Crystal record: Cd2HgS2Se (Cmc21)

The starting structure is a calculated one from the Alexandria database (agm004751305).

We optimised the atoms and lattice with plane-wave HSE06 in our DFT code, keeping the symmetry. We then ran r2SCAN+SOC (our DFT code) on the result. For comparison we relaxed it with r2SCAN (our DFT code).

Computing times, on virtual CPUs of a shared AMD EPYC server
Method | k-points | One run
HSE06 (our DFT code) | 5×5×4 | 70 s on 8 CPUs
HSE06 (VASP) | 3×3×3 | not given
r2SCAN (our DFT code) | 5×5×4 | 2.6 min on 1 CPU
r2SCAN+SOC (our DFT code) | 5×5×4 | 86 s on 4 CPUs
HISS (our DFT code) | 3×3×2 | 58 s on 2 CPUs
One run is the wall time to compute the 12-atom cell from scratch, at fixed geometry with those k-points, plus any analysis of its bands, orbitals and charges, which differs between methods. Semilocal runs correct the energies, forces and stresses of HSE06 (VASP) for a coarse k-mesh, and a single run's time leaves them out.

The formation energy's elemental references include the S8 molecule.

{"space_group": "Cmc21 (No. 36)", "abc_angstrom": [12.698, 7.33, 6.902], "angles": [90, 90, 90], "sites": [["S", "8b", 0.3309, 0.164, 0.3866], ["Se", "4a", 0, 0.1708, 0.3879], ["Cd", "8b", 0.328, 0.1618, 0.0163], ["Hg", "4a", 0, 0.1769, 0.0003]]}

Cd has 3 S at 2.55 to 2.56 and 1 Se at 2.66 Å; Hg has 2 S at 2.57 and 2 Se at 2.66 to 2.68 Å.

Property | HSE06 | r2SCAN | r2SCAN+SOC
Band gap (eV) | 1.35 | 0.83 | 0.79
Formation energy (eV/atom) | −0.611 | −0.616 | n/a
Volume per atom (Å³) | 26.77 | 26.71 | n/a
Harmonic-mean electron mass (m_e) | n/a | 0.093 | 0.092
Harmonic-mean hole mass (m_e) | n/a | 0.25 | 0.29

In HSE06 the gap is direct; the valence edge is mainly S p and Se p; the conduction edge is mainly Cd s, S s and Hg s. Local-orbital LDA in the program CP2K disagrees on the band gap, giving 0.15 eV. vdW-DF3-opt2 typically makes a semiconductor's gap 1.2 eV too narrow. VdW-DF3-opt2 in the program Quantum ESPRESSO disagrees on the band gap, giving 0.22 eV.

At 0 K, PBEsol in our DFT code finds no imaginary vibration at the zone centre.